Relaxed structures: Pb2ZrSnO6

In Pb2ZrSnO6, every Pb atom was replaced by Mg, Ca or Sr. Each began in the structure of Pb2ZrSnO6, and the atoms and the lattice relaxed within its symmetry.

Pb2ZrSnO6 (P4/mmm), unstable to distortion according to a learned potential, relaxed in PBE (GPAW):
{"group": "P4/mmm", "cell": {"a": 4.161, "c": 8.236}, "sites": [["O", "2e", 0, 0.5, 0.5], ["O", "2f", 0, 0.5, 0], ["O", "2g", 0, 0, 0.2469], ["Pb", "2h", 0.5, 0.5, 0.246], ["Sn", "1a", 0, 0, 0], ["Zr", "1b", 0, 0, 0.5]]}

Sr2ZrSnO6 (P4/mmm), unstable to distortion according to a learned potential, relaxed in PBE (GPAW):
{"group": "P4/mmm", "cell": {"a": 4.145, "c": 8.222}, "sites": [["O", "2e", 0, 0.5, 0.5], ["O", "2f", 0, 0.5, 0], ["O", "2g", 0, 0, 0.2475], ["Sn", "1a", 0, 0, 0], ["Sr", "2h", 0.5, 0.5, 0.2458], ["Zr", "1b", 0, 0, 0.5]]}

Ca2ZrSnO6 (P4/mmm), held on the lattice of Pb2ZrSnO6, relaxed in PBE (GPAW):
{"group": "P4/mmm", "cell": {"a": 4.161, "c": 8.236}, "sites": [["Ca", "2h", 0.5, 0.5, 0.2439], ["O", "2e", 0, 0.5, 0.5], ["O", "2f", 0, 0.5, 0], ["O", "2g", 0, 0, 0.247], ["Sn", "1a", 0, 0, 0], ["Zr", "1b", 0, 0, 0.5]]}
